Orthorhombic CsNaBi2Ti4O12 from first principles

CsNaBi2Ti4O12 was built from KNaBi2Ti4O12 (Amm2) by replacing K by Cs.

How was it computed?
Structure relaxed by HSE06 in the program VASP. Relaxed separately: r2SCAN (VASP) and the machine-learned potential SevenNet-0.

Computing times, on virtual CPUs of a shared Intel Xeon server
Method | k-points | One run
HSE06 (VASP) | 2×2×2 | 14 min on 16 CPUs
r2SCAN (VASP) | 3×4×4 | 7.2 min on 2 CPUs
mBEEF (VASP) | 3×4×4 | 6 min on 2 CPUs
LAK (VASP) | 3×4×4 | 6.9 min on 2 CPUs
SevenNet-0 | n/a | under 1 s on 1 CPU
One run is the wall time to compute the 20-atom cell from scratch, at fixed geometry with those k-points, plus any analysis of its bands, orbitals and charges, which differs between methods. Semilocal runs correct the energies, forces and stresses of HSE06 (VASP) for a coarse k-mesh, and a single run's time leaves them out.

Spin-orbit coupling is left out of the properties listed below, though the crystal holds Bi. The HSE06 k-mesh is coarse, which can put its gap about 0.1 eV off.

Where are the atoms?
The crystal is orthorhombic (Amm2). Its primitive cell in POSCAR format:
CsNaBi2Ti4O12
1.0
7.6121 0 0
0 3.7689 4.9251
0 -3.7689 4.9251
O Na Cs Ti Bi
12 1 1 4 2
Direct
0.2463 0.7146 0.7146
0.7537 0.7146 0.7146
0.264 0.2027 0.2027
0.736 0.2027 0.2027
0 0.4846 0.961
0 0.961 0.4846
0.5 0.9521 0.4427
0.5 0.4427 0.9521
0.2789 0.2032 0.6744
0.7211 0.6744 0.2032
0.7211 0.2032 0.6744
0.2789 0.6744 0.2032
0.5 0.5419 0.5419
0 0.9937 0.9937
0.26 0.5125 0.0222
0.74 0.0222 0.5125
0.74 0.5125 0.0222
0.26 0.0222 0.5125
0 0.5941 0.5941
0.5 0.0675 0.0675

What does the calculation predict?
Property | HSE06 | r2SCAN | SevenNet-0
Band gap (eV) | 4.21 | 2.95 | n/a
Formation energy (eV/atom) | −2.502 | −2.630 | −2.441
Volume per atom (Å³) | 14.13 | 13.91 | 14.71

In HSE06 the gap is nearly direct; the valence edge is mainly O p; the conduction edge is mainly Ti d and Bi p.

What is known of its stability?
At 0 K, SevenNet-0 finds it unstable against strain.